Relaxed structures: HfCoNiSi2

Films of HfCoNiSi2 with (100) faces were cut to different thicknesses. Each has the bulk's composition, and bare surfaces. The in-plane lattice was held at the bulk's, and all atoms relaxed.

The (100) surface of HfCoNiSi2 (I-4m2), 5.5 Å film, relaxed in PBEsol (VASP):
15
Lattice="3.6877 0 0 0 9.6307 0 0 0 16.687" pbc="T T F"
Si 1.844 1.179 6.349
Si 1.844 8.41 6.267
Ni 0 2.372 6.565
Co 0 7.243 6.557
Hf 1.844 4.873 6.76
Co 1.844 2.294 8.344
Si 0 3.627 8.344
Si 0 6.026 8.344
Ni 1.844 7.371 8.344
Hf 0 9.574 8.344
Hf 1.844 4.873 9.927
Ni 0 2.372 10.122
Co 0 7.243 10.13
Si 1.844 1.179 10.338
Si 1.844 8.41 10.42
